Relaxed structures: Sc3Ru2Pt

In Sc3Ru2Pt, every Sc atom was replaced by Ti, Zr or Lu. Each began in the structure of Sc3Ru2Pt, and the atoms and the lattice relaxed within its symmetry.

Sc3Ru2Pt (P4/mmm), relaxed in r2SCAN (VASP):
{"group": "P4/mmm", "cell": {"a": 3.238, "c": 9.594}, "sites": [["Pt", "1d", 0.5, 0.5, 0.5], ["Ru", "2h", 0.5, 0.5, 0.1683], ["Sc", "1a", 0, 0, 0], ["Sc", "2g", 0, 0, 0.325]]}

Sc3Ru2Pt (P4/mmm), relaxed in PBEsol (GPAW):
{"group": "P4/mmm", "cell": {"a": 3.205, "c": 9.506}, "sites": [["Pt", "1d", 0.5, 0.5, 0.5], ["Ru", "2h", 0.5, 0.5, 0.168], ["Sc", "1a", 0, 0, 0], ["Sc", "2g", 0, 0, 0.3248]]}

Ti3Ru2Pt (P4/mmm), relaxed in PBEsol (GPAW):
{"group": "P4/mmm", "cell": {"a": 3.1, "c": 9.081}, "sites": [["Pt", "1d", 0.5, 0.5, 0.5], ["Ru", "2h", 0.5, 0.5, 0.1664], ["Ti", "1a", 0, 0, 0], ["Ti", "2g", 0, 0, 0.3261]]}

Zr3Ru2Pt (P4/mmm), relaxed in PBEsol (GPAW):
{"group": "P4/mmm", "cell": {"a": 3.217, "c": 10.022}, "sites": [["Pt", "1d", 0.5, 0.5, 0.5], ["Ru", "2h", 0.5, 0.5, 0.1628], ["Zr", "1a", 0, 0, 0], ["Zr", "2g", 0, 0, 0.3253]]}

Lu3Ru2Pt (P4/mmm), relaxed in PBEsol (GPAW):
{"group": "P4/mmm", "cell": {"a": 3.338, "c": 9.811}, "sites": [["Lu", "1a", 0, 0, 0], ["Lu", "2g", 0, 0, 0.3274], ["Pt", "1d", 0.5, 0.5, 0.5], ["Ru", "2h", 0.5, 0.5, 0.1688]]}

Ti3Ru2Pt (P4/mmm), held on the lattice of Sc3Ru2Pt, relaxed in r2SCAN (VASP):
{"group": "P4/mmm", "cell": {"a": 3.238, "c": 9.594}, "sites": [["Pt", "1d", 0.5, 0.5, 0.5], ["Ru", "2h", 0.5, 0.5, 0.1663], ["Ti", "1a", 0, 0, 0], ["Ti", "2g", 0, 0, 0.3261]]}

Ti3Ru2Pt (P4/mmm), held on the lattice of Sc3Ru2Pt, relaxed in PBEsol (GPAW):
{"group": "P4/mmm", "cell": {"a": 3.205, "c": 9.506}, "sites": [["Pt", "1d", 0.5, 0.5, 0.5], ["Ru", "2h", 0.5, 0.5, 0.1656], ["Ti", "1a", 0, 0, 0], ["Ti", "2g", 0, 0, 0.3252]]}
